Relaxed structures: YScO2

One point defect at a time was put into YScO2: Sc vacancy; Y-on-Sc antisite; O interstitial. The perfect cell has 28 atoms. Its lattice was held, and the atoms relaxed.

A neutral Sc vacancy in YScO2 (R-3m), 28-atom cell, spin-polarized, relaxed in r2SCAN:
{"group": "R-3", "cell": {"a": 9.413, "c": 18.285}, "sites": [["O", "6c", 0, 0, 0.3782], ["O", "18f", 0.0544, 0.253, 0.273], ["O", "18f", 0.0546, 0.2431, 0.0568], ["Sc", "18f", 0.036, 0.2199, 0.1655], ["Y", "3a", 0, 0, 0], ["Y", "18f", 0.0475, 0.233, 0.6694]]}

A neutral Sc vacancy in YScO2 (R-3m), 28-atom cell, spin-polarized, relaxed in PBEsol:
{"group": "R-3", "cell": {"a": 9.351, "c": 18.129}, "sites": [["O", "6c", 0, 0, 0.3798], ["O", "18f", 0.053, 0.2422, 0.0568], ["O", "18f", 0.0533, 0.2503, 0.2734], ["Sc", "18f", 0.037, 0.2214, 0.1655], ["Y", "3a", 0, 0, 0], ["Y", "18f", 0.0476, 0.2327, 0.6684]]}

A neutral Sc vacancy in YScO2 (R-3m), 28-atom cell, spin-polarized, relaxed in r2SCAN+rVV10:
{"group": "R-3", "cell": {"a": 9.384, "c": 18.258}, "sites": [["O", "6c", 0, 0, 0.3793], ["O", "18f", 0.054, 0.252, 0.2732], ["O", "18f", 0.054, 0.2428, 0.0568], ["Sc", "18f", 0.0365, 0.2206, 0.1655], ["Y", "3a", 0, 0, 0], ["Y", "18f", 0.0475, 0.233, 0.6691]]}

A neutral Y-on-Sc antisite in YScO2 (R-3m), 28-atom cell, relaxed in r2SCAN:
{"group": "R-3", "cell": {"a": 9.413, "c": 18.285}, "sites": [["O", "6c", 0, 0, 0.3827], ["O", "18f", 0.0485, 0.2428, 0.276], ["O", "18f", 0.0511, 0.2386, 0.0565], ["Sc", "18f", 0.048, 0.2373, 0.1664], ["Y", "3a", 0, 0, 0], ["Y", "3b", 0, 0, 0.5], ["Y", "18f", 0.0477, 0.2388, 0.6701]]}

A neutral Y-on-Sc antisite in YScO2 (R-3m), 28-atom cell, relaxed in PBEsol:
{"group": "R-3", "cell": {"a": 9.351, "c": 18.129}, "sites": [["O", "6c", 0, 0, 0.3827], ["O", "18f", 0.0485, 0.2426, 0.276], ["O", "18f", 0.0511, 0.2387, 0.0565], ["Sc", "18f", 0.0481, 0.2374, 0.1664], ["Y", "3a", 0, 0, 0], ["Y", "3b", 0, 0, 0.5], ["Y", "18f", 0.0477, 0.2388, 0.67]]}

A neutral Y-on-Sc antisite in YScO2 (R-3m), 28-atom cell, relaxed in r2SCAN+rVV10:
{"group": "R-3", "cell": {"a": 9.384, "c": 18.258}, "sites": [["O", "6c", 0, 0, 0.3826], ["O", "18f", 0.0485, 0.2429, 0.276], ["O", "18f", 0.0513, 0.2387, 0.0565], ["Sc", "18f", 0.0481, 0.2373, 0.1664], ["Y", "3a", 0, 0, 0], ["Y", "3b", 0, 0, 0.5], ["Y", "18f", 0.0477, 0.2388, 0.6702]]}

A neutral O interstitial in YScO2 (R-3m), 28-atom cell, spin-polarized, relaxed in r2SCAN:
{"group": "R3", "cell": {"a": 9.413, "c": 18.285}, "sites": [["O", "3a", 0, 0, 0.0403], ["O", "3a", 0, 0, 0.5788], ["O", "3a", 0, 0, 0.8213], ["O", "9b", 0.0483, 0.2348, 0.7068], ["O", "9b", 0.0487, 0.249, 0.4859], ["O", "9b", 0.1437, 0.7135, 0.821], ["O", "9b", 0.1463, 0.7123, 0.0422], ["Sc", "3a", 0, 0, 0.9309], ["Sc", "9b", 0.0468, 0.2332, 0.5967], ["Sc", "9b", 0.1463, 0.7144, 0.9318], ["Y", "3a", 0, 0, 0.4428], ["Y", "9b", 0.0464, 0.238, 0.0958], ["Y", "9b", 0.1425, 0.7142, 0.4319]]}

A neutral O interstitial in YScO2 (R-3m), 28-atom cell, spin-polarized, relaxed in PBEsol:
{"group": "R3", "cell": {"a": 9.351, "c": 18.129}, "sites": [["O", "3a", 0, 0, 0.0399], ["O", "3a", 0, 0, 0.5779], ["O", "3a", 0, 0, 0.8212], ["O", "9b", 0.0486, 0.2357, 0.7067], ["O", "9b", 0.0492, 0.2494, 0.4858], ["O", "9b", 0.1434, 0.7137, 0.8213], ["O", "9b", 0.1467, 0.7129, 0.0423], ["Sc", "3a", 0, 0, 0.9307], ["Sc", "9b", 0.047, 0.2334, 0.5967], ["Sc", "9b", 0.1463, 0.7135, 0.932], ["Y", "3a", 0, 0, 0.4431], ["Y", "9b", 0.0462, 0.238, 0.0963], ["Y", "9b", 0.1423, 0.7142, 0.4314]]}

A neutral O interstitial in YScO2 (R-3m), 28-atom cell, spin-polarized, relaxed in r2SCAN+rVV10:
{"group": "R3", "cell": {"a": 9.384, "c": 18.258}, "sites": [["O", "3a", 0, 0, 0.0402], ["O", "3a", 0, 0, 0.5788], ["O", "3a", 0, 0, 0.8212], ["O", "9b", 0.0482, 0.2348, 0.7068], ["O", "9b", 0.0487, 0.2492, 0.486], ["O", "9b", 0.1437, 0.7135, 0.821], ["O", "9b", 0.1466, 0.7122, 0.0423], ["Sc", "3a", 0, 0, 0.9308], ["Sc", "9b", 0.0469, 0.2337, 0.5967], ["Sc", "9b", 0.1463, 0.7143, 0.9318], ["Y", "3a", 0, 0, 0.4429], ["Y", "9b", 0.0465, 0.238, 0.0958], ["Y", "9b", 0.1425, 0.7141, 0.4318]]}
